Relaxed structures: KMgBi

In KMgBi, every Bi atom was replaced by P, As or Sb. Each began in the structure of KMgBi, and the atoms and the lattice relaxed within its symmetry.

KMgBi (P4/nmm), relaxed in LAK (VASP):
{"group": "P4/nmm", "origin": 2, "cell": {"a": 4.947, "c": 8.469}, "sites": [["Bi", "2c", 0.25, 0.25, 0.7912], ["K", "2c", 0.25, 0.25, 0.3448], ["Mg", "2a", 0.25, 0.75, 0]]}

KMgBi (P4/nmm), relaxed in AM05 (SIESTA):
{"group": "P4/nmm", "origin": 2, "cell": {"a": 4.89, "c": 8.453}, "sites": [["Bi", "2c", 0.25, 0.25, 0.791], ["K", "2c", 0.25, 0.25, 0.3451], ["Mg", "2a", 0.25, 0.75, 0]]}

KMgP (P4/nmm), relaxed in WC (GPAW):
{"group": "P4/nmm", "origin": 2, "cell": {"a": 4.424, "c": 7.522}, "sites": [["K", "2c", 0.25, 0.25, 0.3594], ["Mg", "2a", 0.25, 0.75, 0], ["P", "2c", 0.25, 0.25, 0.812]]}

KMgP (P4/nmm), relaxed in LAK (VASP):
{"group": "P4/nmm", "origin": 2, "cell": {"a": 4.427, "c": 7.541}, "sites": [["K", "2c", 0.25, 0.25, 0.3596], ["Mg", "2a", 0.25, 0.75, 0], ["P", "2c", 0.25, 0.25, 0.8141]]}

KMgAs (P4/nmm), relaxed in WC (GPAW):
{"group": "P4/nmm", "origin": 2, "cell": {"a": 4.53, "c": 7.732}, "sites": [["As", "2c", 0.25, 0.25, 0.8066], ["K", "2c", 0.25, 0.25, 0.3569], ["Mg", "2a", 0.25, 0.75, 0]]}

KMgAs (P4/nmm), relaxed in LAK (VASP):
{"group": "P4/nmm", "origin": 2, "cell": {"a": 4.546, "c": 7.772}, "sites": [["As", "2c", 0.25, 0.25, 0.8077], ["K", "2c", 0.25, 0.25, 0.3566], ["Mg", "2a", 0.25, 0.75, 0]]}

KMgAs (P4/nmm), relaxed in AM05 (SIESTA):
{"group": "P4/nmm", "origin": 2, "cell": {"a": 4.552, "c": 7.794}, "sites": [["As", "2c", 0.25, 0.25, 0.805], ["K", "2c", 0.25, 0.25, 0.354], ["Mg", "2a", 0.25, 0.75, 0]]}

KMgSb (P4/nmm), relaxed in WC (GPAW):
{"group": "P4/nmm", "origin": 2, "cell": {"a": 4.78, "c": 8.189}, "sites": [["K", "2c", 0.25, 0.25, 0.3519], ["Mg", "2a", 0.25, 0.75, 0], ["Sb", "2c", 0.25, 0.25, 0.7976]]}

KMgSb (P4/nmm), relaxed in LAK (VASP):
{"group": "P4/nmm", "origin": 2, "cell": {"a": 4.835, "c": 8.3}, "sites": [["K", "2c", 0.25, 0.25, 0.3501], ["Mg", "2a", 0.25, 0.75, 0], ["Sb", "2c", 0.25, 0.25, 0.7973]]}

KMgSb (P4/nmm), held on the lattice of KMgBi, relaxed in r2SCAN (VASP):
{"group": "P4/nmm", "origin": 2, "cell": {"a": 4.899, "c": 8.394}, "sites": [["K", "2c", 0.25, 0.25, 0.3482], ["Mg", "2a", 0.25, 0.75, 0], ["Sb", "2c", 0.25, 0.25, 0.8049]]}

KMgSb (P4/nmm), held on the lattice of KMgBi, relaxed in WC (GPAW):
{"group": "P4/nmm", "origin": 2, "cell": {"a": 4.872, "c": 8.356}, "sites": [["K", "2c", 0.25, 0.25, 0.3475], ["Mg", "2a", 0.25, 0.75, 0], ["Sb", "2c", 0.25, 0.25, 0.8031]]}

KMgSb (P4/nmm), held on the lattice of KMgBi, relaxed in LAK (VASP):
{"group": "P4/nmm", "origin": 2, "cell": {"a": 4.948, "c": 8.468}, "sites": [["K", "2c", 0.25, 0.25, 0.3459], ["Mg", "2a", 0.25, 0.75, 0], ["Sb", "2c", 0.25, 0.25, 0.8029]]}

KMgSb (P4/nmm), held on the lattice of KMgBi, relaxed in AM05 (SIESTA):
{"group": "P4/nmm", "origin": 2, "cell": {"a": 4.89, "c": 8.452}, "sites": [["K", "2c", 0.25, 0.25, 0.3438], ["Mg", "2a", 0.25, 0.75, 0], ["Sb", "2c", 0.25, 0.25, 0.8014]]}
